Relaxed structures: InAlN2

One point defect at a time was put into InAlN2: N vacancy; Al interstitial; In interstitial. The perfect cell has 32 atoms. Its lattice was held, and the atoms relaxed.

A neutral N vacancy in InAlN2 (I-42d), 32-atom cell, spin-polarized, relaxed in PBEsol (VASP):
{"group": "C2", "cell": {"a": 9.4, "b": 9.4, "c": 10.337, "beta": 117.04}, "sites": [["Al", "4c", 0.0605, 0.437, 0.8743], ["Al", "4c", 0.0629, 0.6858, 0.3752], ["Al", "4c", 0.0633, 0.9358, 0.8762], ["Al", "4c", 0.0705, 0.1953, 0.3621], ["In", "4c", 0.1702, 0.9472, 0.614], ["In", "4c", 0.1863, 0.6846, 0.1256], ["In", "4c", 0.1864, 0.4366, 0.6234], ["In", "4c", 0.191, 0.189, 0.1237], ["N", "2a", 0, 0.3351, 0], ["N", "2a", 0, 0.8343, 0], ["N", "2b", 0, 0.5857, 0.5], ["N", "4c", 0.099, 0.8126, 0.7485], ["N", "4c", 0.1023, 0.3112, 0.7501], ["N", "4c", 0.1025, 0.0605, 0.247], ["N", "4c", 0.1045, 0.5595, 0.2535], ["N", "4c", 0.2487, 0.5369, 0.9993], ["N", "4c", 0.2498, 0.2873, 0.4998]]}

A neutral Al interstitial in InAlN2 (I-42d), 32-atom cell, relaxed in PBEsol (VASP):
33
Lattice="4.6998 4.6998 0 -4.6998 4.6998 0 0 4.6998 9.2065" pbc="T T T"
Al 2.301 4.63 0.148
N -1.111 8.211 0.976
N 1.029 5.815 1.079
N -0.926 3.554 1.167
N -3.836 5.76 1.232
Al -0.059 7.043 2.181
Al 0 2.328 2.293
In -2.382 4.678 2.33
In 2.33 4.712 2.682
N -1.192 6.105 3.367
N 1.123 7.94 3.367
N 1.119 3.232 3.5
N 3.585 6.148 3.512
In -0.101 4.673 4.56
Al -2.337 7.004 4.579
Al 2.305 7.045 4.552
In 0.009 9.326 4.6
N 1.421 5.754 5.546
N 3.207 8.216 5.729
N 1.372 10.568 5.678
N -1.336 8.092 5.758
Al -2.361 9.34 6.749
Al 2.287 9.432 6.79
In -0.051 11.716 6.817
In 0.104 6.915 6.944
N -3.565 8.436 7.909
N -1.194 10.278 7.9
N 1.155 8.69 8.097
N -1.347 5.555 8.156
In 2.058 6.715 8.943
Al -4.609 9.409 9.107
In -2.346 7.271 9.154
Al -0.175 9.45 9.165

A neutral In interstitial in InAlN2 (I-42d), 32-atom cell, relaxed in PBEsol (VASP):
33
Lattice="4.6998 4.6998 0 -4.6998 4.6998 0 0 4.6998 9.2065" pbc="T T T"
Al 0 9.4 0.008
N -0.917 3.496 1.055
N 0.917 5.903 1.055
In -2.35 7.05 1.181
N -3.924 5.677 1.43
N -0.776 8.422 1.43
Al -0.118 2.344 2.328
In -2.355 4.47 2.327
In 2.355 4.929 2.327
Al 0.118 7.056 2.328
N 1.189 3.338 3.27
N -1.189 6.062 3.27
N 3.501 6.188 3.568
N 1.199 7.911 3.568
Al -2.35 7.05 4.371
In 0 4.7 4.539
In 0 9.4 4.542
Al 2.35 7.05 4.713
N -1.488 8.2 5.516
N 1.488 10.599 5.516
N 1.361 5.886 5.809
N 3.339 8.213 5.809
In -0.226 7.053 6.754
Al -2.344 9.284 6.753
Al 2.344 9.516 6.753
In 0.226 11.746 6.754
N 0.979 8.622 7.652
N -0.979 10.178 7.652
In 2.35 7.05 7.92
N -1.203 5.616 8.026
N -3.496 8.484 8.026
In -2.35 7.05 9.143
Al 0 9.4 9.073
